Relaxed structures: Ni3Si

Shear strain was applied to Ni3Si between [110] and [001]. The strain is the decrease of the right angle between them, in hundredths of a radian. Only the atoms relaxed in the strained cells.

Ni3Si (Pm-3m), relaxed in BEEF-vdW (VASP):
{"group": "Pm-3m", "cell": {"a": 3.516}, "sites": [["Ni", "3c", 0, 0.5, 0.5], ["Si", "1a", 0, 0, 0]]}

Ni3Si (Pm-3m), relaxed in HSE12s (our DFT code):
{"group": "Pm-3m", "cell": {"a": 3.449}, "sites": [["Ni", "3c", 0, 0.5, 0.5], ["Si", "1a", 0, 0, 0]]}

Ni3Si (Pm-3m), relaxed in WC (SIESTA):
{"group": "Pm-3m", "cell": {"a": 3.465}, "sites": [["Ni", "3c", 0, 0.5, 0.5], ["Si", "1a", 0, 0, 0]]}

Ni3Si (Pm-3m), +2.25% shear strain between [110] and [001], relaxed in r2SCAN (our DFT code):
{"group": "C2/m", "cell": {"a": 4.9, "b": 4.9, "c": 3.465, "beta": 91.29}, "sites": [["Ni", "2b", 0, 0.5, 0], ["Ni", "4f", 0.25, 0.25, 0.5], ["Si", "2a", 0, 0, 0]]}

Ni3Si (Pm-3m), +2.25% shear strain between [110] and [001], relaxed in PBEsol (our DFT code):
{"group": "C2/m", "cell": {"a": 4.895, "b": 4.895, "c": 3.461, "beta": 91.29}, "sites": [["Ni", "2b", 0, 0.5, 0], ["Ni", "4f", 0.25, 0.25, 0.5], ["Si", "2a", 0, 0, 0]]}

Ni3Si (Pm-3m), +2.25% shear strain between [110] and [001], relaxed in optB86b-vdW (VASP):
{"group": "C2/m", "cell": {"a": 4.93, "b": 4.93, "c": 3.486, "beta": 91.29}, "sites": [["Ni", "2b", 0, 0.5, 0], ["Ni", "4f", 0.25, 0.25, 0.5], ["Si", "2a", 0, 0, 0]]}

Ni3Si (Pm-3m), +2.25% shear strain between [110] and [001], relaxed in BEEF-vdW (VASP):
{"group": "C2/m", "cell": {"a": 4.972, "b": 4.972, "c": 3.516, "beta": 91.29}, "sites": [["Ni", "2b", 0, 0.5, 0], ["Ni", "4f", 0.25, 0.25, 0.5], ["Si", "2a", 0, 0, 0]]}

Ni3Si (Pm-3m), +2.25% shear strain between [110] and [001], relaxed in r2SCAN+rVV10 (our DFT code):
{"group": "C2/m", "cell": {"a": 4.887, "b": 4.887, "c": 3.456, "beta": 91.29}, "sites": [["Ni", "2b", 0, 0.5, 0], ["Ni", "4f", 0.25, 0.25, 0.5], ["Si", "2a", 0, 0, 0]]}

Ni3Si (Pm-3m), +2.25% shear strain between [110] and [001], relaxed in HSE06 (our DFT code):
{"group": "C2/m", "cell": {"a": 4.895, "b": 4.895, "c": 3.461, "beta": 91.29}, "sites": [["Ni", "2b", 0, 0.5, 0], ["Ni", "4f", 0.25, 0.25, 0.5], ["Si", "2a", 0, 0, 0]]}

Ni3Si (Pm-3m), +2.25% shear strain between [110] and [001], relaxed in HSE12s (our DFT code):
{"group": "C2/m", "cell": {"a": 4.878, "b": 4.878, "c": 3.449, "beta": 91.29}, "sites": [["Ni", "2b", 0, 0.5, 0], ["Ni", "4f", 0.25, 0.25, 0.5], ["Si", "2a", 0, 0, 0]]}

Ni3Si (Pm-3m), +2.25% shear strain between [110] and [001], relaxed in WC (SIESTA):
{"group": "C2/m", "cell": {"a": 4.901, "b": 4.9, "c": 3.465, "beta": 91.29}, "sites": [["Ni", "2b", 0, 0.5, 0], ["Ni", "4f", 0.25, 0.25, 0.5], ["Si", "2a", 0, 0, 0]]}

Ni3Si (Pm-3m), +4.5% shear strain between [110] and [001], relaxed in r2SCAN (our DFT code):
{"group": "C2/m", "cell": {"a": 4.901, "b": 4.9, "c": 3.465, "beta": 92.58}, "sites": [["Ni", "2b", 0, 0.5, 0], ["Ni", "4f", 0.25, 0.25, 0.5], ["Si", "2a", 0, 0, 0]]}

Ni3Si (Pm-3m), +4.5% shear strain between [110] and [001], relaxed in PBEsol (our DFT code):
{"group": "C2/m", "cell": {"a": 4.896, "b": 4.895, "c": 3.462, "beta": 92.58}, "sites": [["Ni", "2b", 0, 0.5, 0], ["Ni", "4f", 0.25, 0.25, 0.5], ["Si", "2a", 0, 0, 0]]}

Ni3Si (Pm-3m), +4.5% shear strain between [110] and [001], relaxed in optB86b-vdW (VASP):
{"group": "C2/m", "cell": {"a": 4.931, "b": 4.93, "c": 3.487, "beta": 92.58}, "sites": [["Ni", "2b", 0, 0.5, 0], ["Ni", "4f", 0.25, 0.25, 0.5], ["Si", "2a", 0, 0, 0]]}

Ni3Si (Pm-3m), +4.5% shear strain between [110] and [001], relaxed in BEEF-vdW (VASP):
{"group": "C2/m", "cell": {"a": 4.973, "b": 4.972, "c": 3.517, "beta": 92.58}, "sites": [["Ni", "2b", 0, 0.5, 0], ["Ni", "4f", 0.25, 0.25, 0.5], ["Si", "2a", 0, 0, 0]]}

Ni3Si (Pm-3m), +4.5% shear strain between [110] and [001], relaxed in r2SCAN+rVV10 (our DFT code):
{"group": "C2/m", "cell": {"a": 4.888, "b": 4.887, "c": 3.456, "beta": 92.58}, "sites": [["Ni", "2b", 0, 0.5, 0], ["Ni", "4f", 0.25, 0.25, 0.5], ["Si", "2a", 0, 0, 0]]}

Ni3Si (Pm-3m), +4.5% shear strain between [110] and [001], relaxed in HSE06 (our DFT code):
{"group": "C2/m", "cell": {"a": 4.896, "b": 4.895, "c": 3.462, "beta": 92.58}, "sites": [["Ni", "2b", 0, 0.5, 0], ["Ni", "4f", 0.25, 0.25, 0.5], ["Si", "2a", 0, 0, 0]]}

Ni3Si (Pm-3m), +4.5% shear strain between [110] and [001], relaxed in HSE12s (our DFT code):
{"group": "C2/m", "cell": {"a": 4.879, "b": 4.878, "c": 3.45, "beta": 92.58}, "sites": [["Ni", "2b", 0, 0.5, 0], ["Ni", "4f", 0.25, 0.25, 0.5], ["Si", "2a", 0, 0, 0]]}

Ni3Si (Pm-3m), +4.5% shear strain between [110] and [001], relaxed in WC (SIESTA):
{"group": "C2/m", "cell": {"a": 4.902, "b": 4.9, "c": 3.466, "beta": 92.58}, "sites": [["Ni", "2b", 0, 0.5, 0], ["Ni", "4f", 0.25, 0.25, 0.5], ["Si", "2a", 0, 0, 0]]}

Ni3Si (Pm-3m), +6.75% shear strain between [110] and [001], relaxed in r2SCAN (our DFT code):
{"group": "C2/m", "cell": {"a": 4.902, "b": 4.9, "c": 3.466, "beta": 93.87}, "sites": [["Ni", "2b", 0, 0.5, 0], ["Ni", "4f", 0.25, 0.25, 0.5], ["Si", "2a", 0, 0, 0]]}

Ni3Si (Pm-3m), +6.75% shear strain between [110] and [001], relaxed in PBEsol (our DFT code):
{"group": "C2/m", "cell": {"a": 4.897, "b": 4.895, "c": 3.463, "beta": 93.87}, "sites": [["Ni", "2b", 0, 0.5, 0], ["Ni", "4f", 0.25, 0.25, 0.5], ["Si", "2a", 0, 0, 0]]}

Ni3Si (Pm-3m), +6.75% shear strain between [110] and [001], relaxed in optB86b-vdW (VASP):
{"group": "C2/m", "cell": {"a": 4.933, "b": 4.93, "c": 3.488, "beta": 93.87}, "sites": [["Ni", "2b", 0, 0.5, 0], ["Ni", "4f", 0.25, 0.25, 0.5], ["Si", "2a", 0, 0, 0]]}

Ni3Si (Pm-3m), +6.75% shear strain between [110] and [001], relaxed in BEEF-vdW (VASP):
{"group": "C2/m", "cell": {"a": 4.975, "b": 4.972, "c": 3.518, "beta": 93.87}, "sites": [["Ni", "2b", 0, 0.5, 0], ["Ni", "4f", 0.25, 0.25, 0.5], ["Si", "2a", 0, 0, 0]]}

Ni3Si (Pm-3m), +6.75% shear strain between [110] and [001], relaxed in r2SCAN+rVV10 (our DFT code):
{"group": "C2/m", "cell": {"a": 4.889, "b": 4.887, "c": 3.457, "beta": 93.87}, "sites": [["Ni", "2b", 0, 0.5, 0], ["Ni", "4f", 0.25, 0.25, 0.5], ["Si", "2a", 0, 0, 0]]}

Ni3Si (Pm-3m), +6.75% shear strain between [110] and [001], relaxed in HSE06 (our DFT code):
{"group": "C2/m", "cell": {"a": 4.898, "b": 4.895, "c": 3.463, "beta": 93.87}, "sites": [["Ni", "2b", 0, 0.5, 0], ["Ni", "4f", 0.25, 0.25, 0.5], ["Si", "2a", 0, 0, 0]]}

Ni3Si (Pm-3m), +6.75% shear strain between [110] and [001], relaxed in HSE12s (our DFT code):
{"group": "C2/m", "cell": {"a": 4.881, "b": 4.878, "c": 3.451, "beta": 93.87}, "sites": [["Ni", "2b", 0, 0.5, 0], ["Ni", "4f", 0.25, 0.25, 0.5], ["Si", "2a", 0, 0, 0]]}

Ni3Si (Pm-3m), +6.75% shear strain between [110] and [001], relaxed in WC (SIESTA):
{"group": "C2/m", "cell": {"a": 4.903, "b": 4.9, "c": 3.467, "beta": 93.87}, "sites": [["Ni", "2b", 0, 0.5, 0], ["Ni", "4f", 0.25, 0.25, 0.5], ["Si", "2a", 0, 0, 0]]}
